Crystal record: Y3ScAl4 (Im-3m)

This crystal was derived from YAl (Pm-3m) by replacing 25% of the Y by Sc in an ordered pattern.

How was it computed?
r2SCAN: meta-GGA DFT (VASP), gave the structure
HSE06: hybrid DFT (VASP), relaxed for itself
PBEsol: plane-wave DFT (GPAW), relaxed for itself

Computing times, on virtual CPUs of a shared Intel Xeon server
Method | k-points | One run
r2SCAN (VASP) | 8×8×8 | not given
PBEsol (GPAW) | 8×8×8 | 97 s on 2 CPUs
MN15-L (VASP) | 8×8×8 | not given
HSE03 (VASP) | 6×6×6 | not given
HSE06 (VASP) | 6×6×6 | not given
One run is the wall time to compute the 8-atom cell from scratch, at fixed geometry with those k-points, plus any analysis of its bands, orbitals and charges, which differs between methods. HSE03 (VASP) takes its exact exchange from every second k-point along each axis. HSE06 (VASP) takes its exact exchange from every second k-point along each axis.

HSE06 tends to make a metal's bands too wide and its moments too large, so a GGA is often nearer to measurement. The density of states is a broadened average over interpolated bands, and can be 20% or more from the value at the Fermi level itself.

Where are the atoms?
The crystal is cubic (Im-3m). Its primitive cell in extended XYZ format, in Å:
8
Lattice="3.5498 3.5498 3.5498 -3.5498 3.5498 -3.5498 -3.5498 -3.5498 3.5498" pbc="T T T"
Al 1.775 1.775 1.775
Al -1.775 1.775 1.775
Al -1.775 -1.775 1.775
Al -1.775 1.775 -1.775
Sc 0 0 0
Y -3.55 0 0
Y 0 0 3.55
Y 0 3.55 0

What does the calculation predict?
Formation energy (eV/atom): r2SCAN gives −0.437, HSE06 gives −0.475, PBEsol gives −0.424
Volume per atom (Å³): r2SCAN gives 22.37, HSE06 gives 22.20, PBEsol gives 21.68
Bulk modulus (GPa): r2SCAN gives 69, PBEsol gives 71
Density of states within 0.4 eV of E_F (states/eV per atom): r2SCAN gives 0.42, HSE06 gives 0.30, PBEsol gives 0.46
Shear modulus (GPa): r2SCAN gives 39, PBEsol gives 39

It has no band gap in r2SCAN, and the states at the Fermi level are mainly Y d and Sc d. It has none in HSE03 or HSE06 either. The machine-learned potential SevenNet-0 disagrees on the shear modulus, giving 18 GPa.

What is known of its stability?
At 0 K, PBEsol finds a vibration that is very soft or unstable. Its r2SCAN energy of mixing from YAl and ScAl in the Pm-3m structure is +28 meV/atom.